Crystal record: AuAg2In (I4/mmm)

The starting structure is a calculated one from the Alexandria database (agm003190925).

How was it computed?
Our DFT code relaxed the cell in r2SCAN, with our DFT code's soft PAW datasets, plane waves to 500 eV, Gaussian smearing of 0.1 eV. A copy was also relaxed with PBEsol (our DFT code).

Computing times, on virtual CPUs of a shared AMD EPYC server
Method | k-points | One run
r2SCAN (our DFT code) | 13×13×13 | 77 s on 1 CPU
PBEsol (our DFT code) | 13×13×13 | 45 s on 1 CPU
mBEEF (VASP) | 13×13×13 | not given
r2SCAN+D3(BJ)-ATM (our DFT code) | 13×13×13 | 37 s on 1 CPU
HSE06 (our DFT code) | 11×11×11 | 42 s on 12 CPUs
One run is the wall time to compute the 4-atom cell from scratch, at fixed geometry with those k-points, plus any analysis of its bands, orbitals and charges, which differs between methods.

The plasma energy is the unscreened one, from the bands' slopes on the Fermi surface, which was sampled on a fine grid of its own, and not on the k-mesh. It is not the plasmon's energy, which is shifted by transitions between bands. Among metals that have been measured, Drude fits to optical data mostly come within 10% of such values for simple and noble metals. They are up to about 40% lower for transition metals and their compounds, and lower still for strongly correlated ones. The mean over directions is a root mean square. Spin-orbit coupling can matter with Au: in tests on metals with 5d elements, it lowered the plasma energy by 5% typically and 17% at most. The resistivity is only the part that phonons cause in a perfect, ordered crystal, by the Boltzmann equation with harmonic phonons and no thermal expansion. In tests, half of 74 compounds measured 1.1 to 2 times r2SCAN's value, or 1.2 to 2.1 times PBEsol's, in part from their defects. A quarter measured more, carbides often several times as much, and a few about a third less than was computed. Spin-orbit coupling is left out, and can matter with Au: in tests with Ta, W, Re, Ir and Pt, leaving it out put the resistivity 4 to 36% low. The mean over directions is the inverse of the mean conductivity, and is near a polycrystal's value.

What does the calculation predict?
Property | r2SCAN | PBEsol
Formation energy (eV/atom) | −0.121 | −0.123
Volume per atom (Å³) | 18.36 | 17.78
Resistivity from phonons at 300 K (mean over directions), in μΩ cm | 6.39 | 5.96
Drude plasma energy (mean over directions), in eV | 8.23 | 8.03

It has no band gap in r2SCAN. It has none in HSE06 either.

What is known of its stability?
At 0 K, r2SCAN finds no imaginary vibration in a supercell of 500 atoms.

Where are the atoms?
The crystal is tetragonal (I4/mmm). Its primitive cell in extended XYZ format, in Å:
4
Lattice="-2.044 2.044 4.3953 2.044 -2.044 4.3953 2.044 2.044 -4.3953" pbc="T T T"
Ag 0 0 2.198
Ag 0 0 6.593
In 0 2.044 0
Au 2.044 0 0